Hf2IrRhPd2Ga2 (P-4m2)

This crystal was modelled from HfRhCoGa (F-43m) by replacing 50% of the Rh by Ir in an ordered pattern, then replacing Co by Pd.

We optimised the atoms and lattice with plane-wave r2SCAN in VASP, keeping the symmetry. We then ran the hybrid HSE06 (VASP) on the result. For comparison we relaxed it with PBEsol (GPAW).

Computing times, on virtual CPUs of a shared Intel Xeon server
Method | k-points | One run
r2SCAN (VASP) | 8×8×6 | not given
PBEsol (GPAW) | 8×8×6 | 2 min on 8 CPUs
TPSS (VASP) | 8×8×6 | not given
r2SCAN-L (VASP) | 8×8×6 | not given
HSE06 (VASP) | 8×8×6 | not given
One run is the wall time to compute the 8-atom cell from scratch, at fixed geometry with those k-points, plus any analysis of its bands, orbitals and charges, which differs between methods. HSE06 (VASP) takes its exact exchange from every second k-point along each axis.

Optical values are for the mean permittivity over polarisations, from direct transitions, broadened by 0.1 eV or more, and lack excitons, local fields and phonons. They have a k-mesh of their own (12×12×10), which can leave them a few per cent off. Free electrons have Gaussian fillings of 0.2 eV here, and an assumed damping of 0.1 eV. In tests on known metals, the reflectance of orange or red light was typically 5 points off, but up to 30 in coloured ones such as copper and gold. In tests on known crystals, the index and extinction at 193 nm were typically 0.1 off, and at times 0.6. HSE06 tends to make a metal's bands too wide and its moments too large, so a GGA is often nearer to measurement. The density of states is a broadened average over interpolated bands, and can be 20% or more from the value at the Fermi level itself.

Property | Method and value
Formation energy (eV/atom) | r2SCAN gives −0.823, PBEsol gives −0.777
Volume per atom (Å³) | r2SCAN gives 15.84, PBEsol gives 15.70
Reflectance at 589 nm (%) | r2SCAN gives 36.4, PBEsol gives 41.3
Refractive index at 589 nm | r2SCAN gives 2.83, PBEsol gives 2.90
Extinction coefficient at 193 nm | r2SCAN gives 2.47, PBEsol gives 2.25
Density of states at E_F (states/eV per atom) | r2SCAN gives 0.55, HSE06 gives 0.42, PBEsol gives 0.60

It has no band gap in r2SCAN. It has none in HSE06 either. PBEsol in the program VASP has no result, as it relaxes the crystal to another structure. BEEF-vdW in the program VASP has no result, as its relaxation didn't settle in 14 steps.

data_Hf2IrRhPd2Ga2
_symmetry_space_group_name_H-M 'P-4m2'
_symmetry_Int_Tables_number 115
_cell_length_a 4.429
_cell_length_b 4.429
_cell_length_c 6.457
_cell_angle_alpha 90
_cell_angle_beta 90
_cell_angle_gamma 90
loop_
_atom_site_label
_atom_site_fract_x
_atom_site_fract_y
_atom_site_fract_z
Pd1 0.5 0.5 0.5
Pd2 0 0 0
Ga1 0.5 0 0.2515
Ir1 0.5 0.5 0
Rh1 0 0 0.5
Hf1 0 0.5 0.2495